Relaxed structures: Mg5S3Te2

In Mg5S3Te2, every Mg atom was replaced by Ge or Sn. Each began in the structure of Mg5S3Te2, and the atoms and the lattice relaxed within its symmetry.

Mg5S3Te2 (Immm), relaxed in r2SCAN (our DFT code):
{"group": "Immm", "cell": {"a": 3.866, "b": 5.547, "c": 19.636}, "sites": [["Mg", "2c", 0, 0, 0.5], ["Mg", "4i", 0, 0, 0.09], ["Mg", "4i", 0, 0, 0.3189], ["S", "2b", 0, 0.5, 0.5], ["S", "4j", 0, 0.5, 0.0907], ["Te", "4j", 0, 0.5, 0.3014]]}

Mg5S3Te2 (Immm), relaxed in r2SCAN+rVV10 (our DFT code):
{"group": "Immm", "cell": {"a": 3.854, "b": 5.528, "c": 19.566}, "sites": [["Mg", "2c", 0, 0, 0.5], ["Mg", "4i", 0, 0, 0.09], ["Mg", "4i", 0, 0, 0.3187], ["S", "2b", 0, 0.5, 0.5], ["S", "4j", 0, 0.5, 0.0907], ["Te", "4j", 0, 0.5, 0.3011]]}

Mg5S3Te2 (Immm), relaxed in LDA (CP2K):
{"group": "Immm", "cell": {"a": 3.845, "b": 5.5, "c": 19.526}, "sites": [["Mg", "2c", 0, 0, 0.5], ["Mg", "4i", 0, 0, 0.0906], ["Mg", "4i", 0, 0, 0.3189], ["S", "2b", 0, 0.5, 0.5], ["S", "4j", 0, 0.5, 0.0906], ["Te", "4j", 0, 0.5, 0.3006]]}

Ge5S3Te2 (Immm), unstable to distortion according to a learned potential, relaxed in PBEsol (our DFT code):
{"group": "Immm", "cell": {"a": 3.933, "b": 5.626, "c": 19.635}, "sites": [["Ge", "2c", 0, 0, 0.5], ["Ge", "4i", 0, 0, 0.0913], ["Ge", "4i", 0, 0, 0.3128], ["S", "2b", 0, 0.5, 0.5], ["S", "4j", 0, 0.5, 0.0941], ["Te", "4j", 0, 0.5, 0.2996]]}

Ge5S3Te2 (Immm), unstable to distortion according to a learned potential, relaxed in r2SCAN+rVV10 (our DFT code):
{"group": "Immm", "cell": {"a": 3.959, "b": 5.665, "c": 19.758}, "sites": [["Ge", "2c", 0, 0, 0.5], ["Ge", "4i", 0, 0, 0.0915], ["Ge", "4i", 0, 0, 0.3116], ["S", "2b", 0, 0.5, 0.5], ["S", "4j", 0, 0.5, 0.0944], ["Te", "4j", 0, 0.5, 0.3002]]}

Ge5S3Te2 (Immm), unstable to distortion according to a learned potential, relaxed in LDA (CP2K):
{"group": "Immm", "cell": {"a": 3.911, "b": 5.589, "c": 19.504}, "sites": [["Ge", "2c", 0, 0, 0.5], ["Ge", "4i", 0, 0, 0.091], ["Ge", "4i", 0, 0, 0.3129], ["S", "2b", 0, 0.5, 0.5], ["S", "4j", 0, 0.5, 0.0941], ["Te", "4j", 0, 0.5, 0.3002]]}

Sn5S3Te2 (Immm), unstable to distortion according to a learned potential, relaxed in PBEsol (our DFT code):
{"group": "Immm", "cell": {"a": 4.202, "b": 6.015, "c": 21.028}, "sites": [["S", "2b", 0, 0.5, 0.5], ["S", "4j", 0, 0.5, 0.094], ["Sn", "2c", 0, 0, 0.5], ["Sn", "4i", 0, 0, 0.0919], ["Sn", "4i", 0, 0, 0.313], ["Te", "4j", 0, 0.5, 0.2986]]}

Sn5S3Te2 (Immm), unstable to distortion according to a learned potential, relaxed in r2SCAN+rVV10 (our DFT code):
{"group": "Immm", "cell": {"a": 4.234, "b": 6.061, "c": 21.154}, "sites": [["S", "2b", 0, 0.5, 0.5], ["S", "4j", 0, 0.5, 0.0943], ["Sn", "2c", 0, 0, 0.5], ["Sn", "4i", 0, 0, 0.092], ["Sn", "4i", 0, 0, 0.312], ["Te", "4j", 0, 0.5, 0.2991]]}

Sn5S3Te2 (Immm), unstable to distortion according to a learned potential, relaxed in LDA (CP2K):
{"group": "Immm", "cell": {"a": 4.175, "b": 5.971, "c": 20.872}, "sites": [["S", "2b", 0, 0.5, 0.5], ["S", "4j", 0, 0.5, 0.0943], ["Sn", "2c", 0, 0, 0.5], ["Sn", "4i", 0, 0, 0.0919], ["Sn", "4i", 0, 0, 0.3126], ["Te", "4j", 0, 0.5, 0.2991]]}
